Crystal record: B6Sb5N (P31m)

B6Sb5N was built from AlN (P63mc) by replacing 83.3% of the N by P in an ordered pattern, then replacing Al by B, then replacing P by Sb.

PBE: plane-wave DFT (VASP), gave the structure
HSE06@PBE: hybrid DFT (GPAW), at the PBE geometry
MACE-MPA-0+D3(BJ): machine-learned potential, relaxed for itself

Computing times, on virtual CPUs of a shared server
Method | k-points | One run
PBE (VASP) | 6×6×5 | not given
HSE06@PBE (GPAW) | 3×3×3 | 3.2 min on 4 CPUs
MACE-MPA-0+D3(BJ) | n/a | under 1 s on 1 CPU
One run is the wall time to compute the 12-atom cell from scratch, at fixed geometry with those k-points, plus any analysis of its bands, orbitals and charges, which differs between methods.

In PBE, the conduction edge lies off the points of symmetry and was only roughly located, which at times puts the electron mass 10% or more off.

data_B6Sb5N
_symmetry_space_group_name_H-M 'P31m'
_symmetry_Int_Tables_number 157
_cell_length_a 6.141
_cell_length_b 6.141
_cell_length_c 5.797
_cell_angle_alpha 90
_cell_angle_beta 90
_cell_angle_gamma 120
loop_
_atom_site_label
_atom_site_fract_x
_atom_site_fract_y
_atom_site_fract_z
Sb1 0 0.69 0.1196
Sb2 0.3333 0.6667 0.6281
N1 0 0 0.6148
B1 0 0.7518 0.5184
B2 0.3333 0.6667 0.0173
B3 0 0 0.9002

At 0 K, MACE-MPA-0+D3(BJ) finds no imaginary vibration at the zone centre. In PBE it is unstable against its elements.

Property | Method and value
Band gap (eV) | PBE gives 0.36, HSE06@PBE gives 0.91
Formation energy (eV/atom) | PBE gives 0.414, MACE-MPA-0+D3(BJ) gives 0.372
Volume per atom (Å³) | PBE gives 15.78, MACE-MPA-0+D3(BJ) gives 15.71
Bulk modulus (GPa) | MACE-MPA-0+D3(BJ) gives 115
Harmonic-mean electron mass (m_e) | PBE gives 0.320
Harmonic-mean hole mass (m_e) | PBE gives 0.33

In PBE the gap is indirect; the valence edge is mainly B p and Sb p.